Monoclinic LuScGa6N8 from first principles

This crystal was modelled from YInGa6N8 (C2/m; itself made from YSc3N4 by substitution) by replacing In by Sc, then replacing Y by Lu.

Method
Structure relaxed by r2SCAN in our DFT code. Also run on that structure: the hybrid HSEsol (our DFT code). Relaxed separately: PBEsol (our DFT code) and the machine-learned potential PET-OMat-S.

Computing times, on virtual CPUs of a shared Intel Xeon (Granite Rapids) server
Method | k-points | One run
r2SCAN (our DFT code) | 7×7×3 | 2 min on 2 CPUs
r2SCAN (VASP) | 7×7×3 | not given
PBEsol (our DFT code) | 7×7×3 | 1.9 min on 1 CPU
HSEsol (our DFT code) | 4×4×2 | 3.7 min on 2 CPUs
PET-OMat-S | n/a | under 1 s on 1 CPU
One run is the wall time to compute the 16-atom cell from scratch, at fixed geometry with those k-points, plus any analysis of its bands, orbitals and charges, which differs between methods.

A machine-learned potential finds that this structure, once disturbed, distorts and gains at least 267 meV per atom.

Structure
The crystal is monoclinic (C2/m). Its primitive cell in POSCAR format:
LuScGa6N8
1.0
4.735 -2.2229 -0.0946
4.735 2.2229 -0.0946
-3.9828 0 7.9165
N Ga Lu Sc
8 6 1 1
Direct
0.5 0.5 0
0.7384 0.7384 0.8698
0.0007 0.0007 0.7564
0.2672 0.2672 0.6347
0.5 0.5 0.5
0.7328 0.7328 0.3653
0.9993 0.9993 0.2436
0.2616 0.2616 0.1302
0.2509 0.2509 0.8773
0.5013 0.5013 0.7545
0.7508 0.7508 0.6281
0.2492 0.2492 0.3719
0.4987 0.4987 0.2455
0.7491 0.7491 0.1227
0 0 0.5
0 0 0

Lu has 6 N at 2.22 to 2.27 Å; Sc has 6 N at 2.16 to 2.22 Å; Ga has 6 N at 1.96 to 2.25 Å.

Stability
At 0 K, PET-OMat-S finds it unstable, with imaginary vibration at the zone centre (down to 159i cm⁻¹).

Properties
Property | r2SCAN | HSEsol | PBEsol | PET-OMat-S
Band gap (eV) | 0.22 | 0.97 | 0.00 | n/a
Formation energy (eV/atom) | −0.587 | n/a | −0.543 | −0.470
Volume per atom (Å³) | 10.31 | n/a | 10.27 | 10.63